Relaxed structures: InGaAl2P4

A uniaxial stress strained InGaAl2P4 along [010]. Positive strain is tensile. Indices refer to the conventional cell of the ordered crystal (Pm). The atoms and the rest of the lattice relaxed, so that the only stress is the imposed one.

InGaAl2P4 (Pm), relaxed in r2SCAN (VASP):
{"group": "Pm", "cell": {"a": 6.463, "b": 3.924, "c": 13.633, "beta": 90.0}, "sites": [["Al", "1a", 0.4983, 0, 0.6616], ["Al", "1a", 0.9973, 0, 0.8303], ["Al", "1b", 0.4967, 0.5, 0.4194], ["Al", "1b", 0.9986, 0.5, 0.0811], ["Ga", "1a", 0.4969, 0, 0.1689], ["Ga", "1b", 0.997, 0.5, 0.5884], ["In", "1a", 0.9951, 0, 0.3332], ["In", "1b", 0.4963, 0.5, 0.9171], ["P", "1a", 0.1273, 0, 0.6677], ["P", "1a", 0.1296, 0, 0.1572], ["P", "1a", 0.6019, 0, 0.3352], ["P", "1a", 0.633, 0, 0.8218], ["P", "1b", 0.1026, 0.5, 0.9147], ["P", "1b", 0.1322, 0.5, 0.4282], ["P", "1b", 0.6264, 0.5, 0.5821], ["P", "1b", 0.6308, 0.5, 0.093]]}

InGaAl2P4 (Pm), relaxed in PBEsol (VASP):
{"group": "Pm", "cell": {"a": 6.447, "b": 3.918, "c": 13.605, "beta": 90.01}, "sites": [["Al", "1a", 0.4979, 0, 0.6615], ["Al", "1a", 0.9979, 0, 0.8303], ["Al", "1b", 0.4972, 0.5, 0.4193], ["Al", "1b", 0.9985, 0.5, 0.0813], ["Ga", "1a", 0.497, 0, 0.169], ["Ga", "1b", 0.9969, 0.5, 0.5882], ["In", "1a", 0.9952, 0, 0.3331], ["In", "1b", 0.4965, 0.5, 0.9175], ["P", "1a", 0.1265, 0, 0.667], ["P", "1a", 0.1299, 0, 0.1577], ["P", "1a", 0.6025, 0, 0.3348], ["P", "1a", 0.6323, 0, 0.8223], ["P", "1b", 0.1033, 0.5, 0.9148], ["P", "1b", 0.1316, 0.5, 0.4279], ["P", "1b", 0.6271, 0.5, 0.5823], ["P", "1b", 0.6298, 0.5, 0.0931]]}

InGaAl2P4 (Pm), -1.5% uniaxial strain along [010], relaxed in r2SCAN (VASP):
{"group": "Pm", "cell": {"a": 6.477, "b": 3.865, "c": 13.701, "beta": 90.0}, "sites": [["Al", "1a", 0.0034, 0, 0.8303], ["Al", "1a", 0.5022, 0, 0.6614], ["Al", "1b", 0.0018, 0.5, 0.0812], ["Al", "1b", 0.5038, 0.5, 0.4193], ["Ga", "1a", 0.5033, 0, 0.1689], ["Ga", "1b", 0.0035, 0.5, 0.5885], ["In", "1a", 0.0055, 0, 0.3332], ["In", "1b", 0.5046, 0.5, 0.9172], ["P", "1a", 0.3665, 0, 0.8206], ["P", "1a", 0.3974, 0, 0.334], ["P", "1a", 0.8698, 0, 0.1585], ["P", "1a", 0.8723, 0, 0.6687], ["P", "1b", 0.3689, 0.5, 0.0918], ["P", "1b", 0.3729, 0.5, 0.581], ["P", "1b", 0.867, 0.5, 0.4294], ["P", "1b", 0.897, 0.5, 0.9159]]}

InGaAl2P4 (Pm), -1.5% uniaxial strain along [010], relaxed in PBEsol (VASP):
{"group": "Pm", "cell": {"a": 6.463, "b": 3.86, "c": 13.676, "beta": 90.0}, "sites": [["Al", "1a", 0.4974, 0, 0.6613], ["Al", "1a", 0.9971, 0, 0.8303], ["Al", "1b", 0.4967, 0.5, 0.4192], ["Al", "1b", 0.998, 0.5, 0.0815], ["Ga", "1a", 0.4966, 0, 0.1688], ["Ga", "1b", 0.9965, 0.5, 0.5884], ["In", "1a", 0.9945, 0, 0.3332], ["In", "1b", 0.4955, 0.5, 0.9174], ["P", "1a", 0.127, 0, 0.6682], ["P", "1a", 0.1306, 0, 0.1591], ["P", "1a", 0.6031, 0, 0.3335], ["P", "1a", 0.6329, 0, 0.8209], ["P", "1b", 0.1037, 0.5, 0.9161], ["P", "1b", 0.1324, 0.5, 0.4293], ["P", "1b", 0.6279, 0.5, 0.581], ["P", "1b", 0.6301, 0.5, 0.0918]]}

InGaAl2P4 (Pm), -0.75% uniaxial strain along [010], relaxed in r2SCAN (VASP):
{"group": "Pm", "cell": {"a": 6.47, "b": 3.895, "c": 13.667, "beta": 90.0}, "sites": [["Al", "1a", 0.498, 0, 0.3385], ["Al", "1a", 0.997, 0, 0.1697], ["Al", "1b", 0.4964, 0.5, 0.5807], ["Al", "1b", 0.9984, 0.5, 0.9189], ["Ga", "1a", 0.4969, 0, 0.831], ["Ga", "1b", 0.9967, 0.5, 0.4116], ["In", "1a", 0.9948, 0, 0.6668], ["In", "1b", 0.4958, 0.5, 0.0828], ["P", "1a", 0.1274, 0, 0.3318], ["P", "1a", 0.13, 0, 0.8421], ["P", "1a", 0.6023, 0, 0.6654], ["P", "1a", 0.6332, 0, 0.1788], ["P", "1b", 0.1028, 0.5, 0.0848], ["P", "1b", 0.1326, 0.5, 0.5712], ["P", "1b", 0.6267, 0.5, 0.4184], ["P", "1b", 0.6309, 0.5, 0.9076]]}

InGaAl2P4 (Pm), -0.75% uniaxial strain along [010], relaxed in PBEsol (VASP):
{"group": "Pm", "cell": {"a": 6.455, "b": 3.889, "c": 13.641, "beta": 90.01}, "sites": [["Al", "1a", 0.4976, 0, 0.6614], ["Al", "1a", 0.9975, 0, 0.8303], ["Al", "1b", 0.4969, 0.5, 0.4192], ["Al", "1b", 0.9983, 0.5, 0.0814], ["Ga", "1a", 0.4968, 0, 0.1689], ["Ga", "1b", 0.9967, 0.5, 0.5883], ["In", "1a", 0.9948, 0, 0.3332], ["In", "1b", 0.496, 0.5, 0.9174], ["P", "1a", 0.1267, 0, 0.6676], ["P", "1a", 0.1302, 0, 0.1584], ["P", "1a", 0.6028, 0, 0.3341], ["P", "1a", 0.6326, 0, 0.8216], ["P", "1b", 0.1035, 0.5, 0.9154], ["P", "1b", 0.132, 0.5, 0.4286], ["P", "1b", 0.6275, 0.5, 0.5816], ["P", "1b", 0.63, 0.5, 0.0924]]}

InGaAl2P4 (Pm), +0.75% uniaxial strain along [010], relaxed in r2SCAN (VASP):
{"group": "Pm", "cell": {"a": 6.456, "b": 3.953, "c": 13.6, "beta": 90.01}, "sites": [["Al", "1a", 0.4986, 0, 0.6617], ["Al", "1a", 0.9977, 0, 0.8303], ["Al", "1b", 0.4969, 0.5, 0.4194], ["Al", "1b", 0.9989, 0.5, 0.081], ["Ga", "1a", 0.497, 0, 0.169], ["Ga", "1b", 0.9971, 0.5, 0.5884], ["In", "1a", 0.9954, 0, 0.3332], ["In", "1b", 0.4967, 0.5, 0.9171], ["P", "1a", 0.1271, 0, 0.6672], ["P", "1a", 0.1293, 0, 0.1566], ["P", "1a", 0.6016, 0, 0.3357], ["P", "1a", 0.6327, 0, 0.8224], ["P", "1b", 0.1025, 0.5, 0.9141], ["P", "1b", 0.1318, 0.5, 0.4275], ["P", "1b", 0.626, 0.5, 0.5827], ["P", "1b", 0.6306, 0.5, 0.0936]]}

InGaAl2P4 (Pm), +0.75% uniaxial strain along [010], relaxed in PBEsol (VASP):
{"group": "Pm", "cell": {"a": 6.439, "b": 3.948, "c": 13.57, "beta": 90.01}, "sites": [["Al", "1a", 0.4982, 0, 0.6616], ["Al", "1a", 0.9984, 0, 0.8303], ["Al", "1b", 0.4975, 0.5, 0.4193], ["Al", "1b", 0.9987, 0.5, 0.0812], ["Ga", "1a", 0.4971, 0, 0.169], ["Ga", "1b", 0.9971, 0.5, 0.5882], ["In", "1a", 0.9955, 0, 0.3331], ["In", "1b", 0.497, 0.5, 0.9174], ["P", "1a", 0.1263, 0, 0.6665], ["P", "1a", 0.1295, 0, 0.157], ["P", "1a", 0.6021, 0, 0.3354], ["P", "1a", 0.6321, 0, 0.8229], ["P", "1b", 0.1032, 0.5, 0.9141], ["P", "1b", 0.1311, 0.5, 0.4273], ["P", "1b", 0.6267, 0.5, 0.5829], ["P", "1b", 0.6297, 0.5, 0.0937]]}

InGaAl2P4 (Pm), +1.5% uniaxial strain along [010], relaxed in r2SCAN (VASP):
{"group": "Pm", "cell": {"a": 6.449, "b": 3.983, "c": 13.566, "beta": 90.01}, "sites": [["Al", "1a", 0.4988, 0, 0.6618], ["Al", "1a", 0.9981, 0, 0.8303], ["Al", "1b", 0.4971, 0.5, 0.4195], ["Al", "1b", 0.9991, 0.5, 0.0809], ["Ga", "1a", 0.4971, 0, 0.1691], ["Ga", "1b", 0.9972, 0.5, 0.5883], ["In", "1a", 0.9958, 0, 0.3332], ["In", "1b", 0.4972, 0.5, 0.9172], ["P", "1a", 0.1268, 0, 0.6666], ["P", "1a", 0.129, 0, 0.1559], ["P", "1a", 0.6014, 0, 0.3364], ["P", "1a", 0.6325, 0, 0.8231], ["P", "1b", 0.1024, 0.5, 0.9135], ["P", "1b", 0.1315, 0.5, 0.4269], ["P", "1b", 0.6256, 0.5, 0.5834], ["P", "1b", 0.6305, 0.5, 0.0942]]}

InGaAl2P4 (Pm), +1.5% uniaxial strain along [010], relaxed in PBEsol (VASP):
{"group": "Pm", "cell": {"a": 6.431, "b": 3.977, "c": 13.534, "beta": 90.01}, "sites": [["Al", "1a", 0.4985, 0, 0.6617], ["Al", "1a", 0.9988, 0, 0.8302], ["Al", "1b", 0.4977, 0.5, 0.4194], ["Al", "1b", 0.9989, 0.5, 0.0811], ["Ga", "1a", 0.4972, 0, 0.1691], ["Ga", "1b", 0.9973, 0.5, 0.588], ["In", "1a", 0.9958, 0, 0.333], ["In", "1b", 0.4974, 0.5, 0.9175], ["P", "1a", 0.1261, 0, 0.6658], ["P", "1a", 0.1292, 0, 0.1562], ["P", "1a", 0.6017, 0, 0.3361], ["P", "1a", 0.6319, 0, 0.8237], ["P", "1b", 0.103, 0.5, 0.9134], ["P", "1b", 0.1308, 0.5, 0.4266], ["P", "1b", 0.6263, 0.5, 0.5836], ["P", "1b", 0.6295, 0.5, 0.0944]]}

InGaAl2P4 (Pm), +1.5% uniaxial strain along [010], other dimensions held, relaxed in r2SCAN (VASP):
{"group": "Pm", "cell": {"a": 6.463, "b": 3.983, "c": 13.633, "beta": 90.0}, "sites": [["Al", "1a", 0.4988, 0, 0.6618], ["Al", "1a", 0.998, 0, 0.8303], ["Al", "1b", 0.4971, 0.5, 0.4194], ["Al", "1b", 0.9991, 0.5, 0.0809], ["Ga", "1a", 0.4971, 0, 0.1691], ["Ga", "1b", 0.9973, 0.5, 0.5882], ["In", "1a", 0.9959, 0, 0.3332], ["In", "1b", 0.4973, 0.5, 0.9171], ["P", "1a", 0.1268, 0, 0.6669], ["P", "1a", 0.1289, 0, 0.1563], ["P", "1a", 0.6015, 0, 0.3361], ["P", "1a", 0.6324, 0, 0.8228], ["P", "1b", 0.1024, 0.5, 0.9138], ["P", "1b", 0.1315, 0.5, 0.4272], ["P", "1b", 0.6255, 0.5, 0.5831], ["P", "1b", 0.6304, 0.5, 0.0938]]}

InGaAl2P4 (Pm), +1.5% uniaxial strain along [010], other dimensions held, relaxed in PBEsol (VASP):
{"group": "Pm", "cell": {"a": 6.447, "b": 3.977, "c": 13.605, "beta": 90.01}, "sites": [["Al", "1a", 0.4986, 0, 0.6617], ["Al", "1a", 0.9986, 0, 0.8302], ["Al", "1b", 0.4977, 0.5, 0.4194], ["Al", "1b", 0.999, 0.5, 0.0811], ["Ga", "1a", 0.4973, 0, 0.1692], ["Ga", "1b", 0.9974, 0.5, 0.5879], ["In", "1a", 0.9959, 0, 0.3331], ["In", "1b", 0.4974, 0.5, 0.9174], ["P", "1a", 0.126, 0, 0.6662], ["P", "1a", 0.1292, 0, 0.1567], ["P", "1a", 0.6019, 0, 0.3358], ["P", "1a", 0.6318, 0, 0.8233], ["P", "1b", 0.1029, 0.5, 0.9138], ["P", "1b", 0.1308, 0.5, 0.4269], ["P", "1b", 0.6263, 0.5, 0.5833], ["P", "1b", 0.6294, 0.5, 0.094]]}
